Computed properties of La2ScFeO6 (P4/mmm)

This crystal was built from La2ScAlO6 (P4/mmm; itself made from LaAlO3 by substitution) by replacing Al by Fe.

GPAW relaxed the cell in LDA, with GPAW's LDA PAW data sets, plane waves to 800 eV, Gaussian smearing of 0.1 eV. A copy was also relaxed with the machine-learned potential PET-OMat-S.

Computing times, on virtual CPUs of a shared server
Method | k-points | One run
LDA (GPAW) | 8×8×4 | 6.5 min on 8 CPUs
PET-OMat-S | n/a | under 1 s on 1 CPU
One run is the wall time to compute the 10-atom cell from scratch, at fixed geometry with those k-points, plus any analysis of its bands, orbitals and charges, which differs between methods.

A machine-learned potential finds that this structure, once disturbed, distorts and gains at least 149 meV per atom. The density of states is a broadened average over interpolated bands, and can be 20% or more from the value at the Fermi level itself. LDA often misses the gap of magnetic compounds like this one. The spins were started parallel, and another order may lie lower.

data_La2ScFeO6
_symmetry_space_group_name_H-M 'P4/mmm'
_symmetry_Int_Tables_number 123
_cell_length_a 3.891
_cell_length_b 3.891
_cell_length_c 7.681
_cell_angle_alpha 90
_cell_angle_beta 90
_cell_angle_gamma 90
loop_
_atom_site_label
_atom_site_fract_x
_atom_site_fract_y
_atom_site_fract_z
O1 0 0.5 0
O2 0 0 0.2616
O3 0 0.5 0.5
Fe1 0 0 0.5
Sc1 0 0 0
La1 0.5 0.5 0.2584

Method | Spin moment per atom (μB) | Volume per atom (Å³) | Density of states at E_F (states/eV per atom)
LDA | 0.22 | 11.63 | 0.36
PET-OMat-S | n/a | 12.90 | n/a

It has no band gap in LDA, and the states at the Fermi level are mainly Fe d.

At 0 K, PET-OMat-S finds it unstable, with imaginary vibration at the zone centre (down to 130i cm⁻¹).